Relaxed structures: PbMgSSe

Hydrostatic pressure was applied to PbMgSSe. The atoms and the lattice relaxed at each pressure.

PbMgSSe (R3m), at 2 GPa, relaxed in PBE (Quantum ESPRESSO):
{"group": "R3m", "cell": {"a": 4.097, "c": 22.195}, "sites": [["Mg", "3a", 0, 0, 0.051], ["Pb", "3a", 0, 0, 0.8929], ["S", "3a", 0, 0, 0.1603], ["Se", "3a", 0, 0, 0.3382]]}

PbMgSSe (R3m), at 4 GPa, relaxed in PBE (Quantum ESPRESSO):
{"group": "R3m", "cell": {"a": 4.033, "c": 22.014}, "sites": [["Mg", "3a", 0, 0, 0.0512], ["Pb", "3a", 0, 0, 0.894], ["S", "3a", 0, 0, 0.16], ["Se", "3a", 0, 0, 0.3371]]}

PbMgSSe (R3m), at 6 GPa, relaxed in PBE (Quantum ESPRESSO):
{"group": "R3m", "cell": {"a": 3.976, "c": 21.887}, "sites": [["Mg", "3a", 0, 0, 0.0515], ["Pb", "3a", 0, 0, 0.8948], ["S", "3a", 0, 0, 0.1597], ["Se", "3a", 0, 0, 0.3363]]}
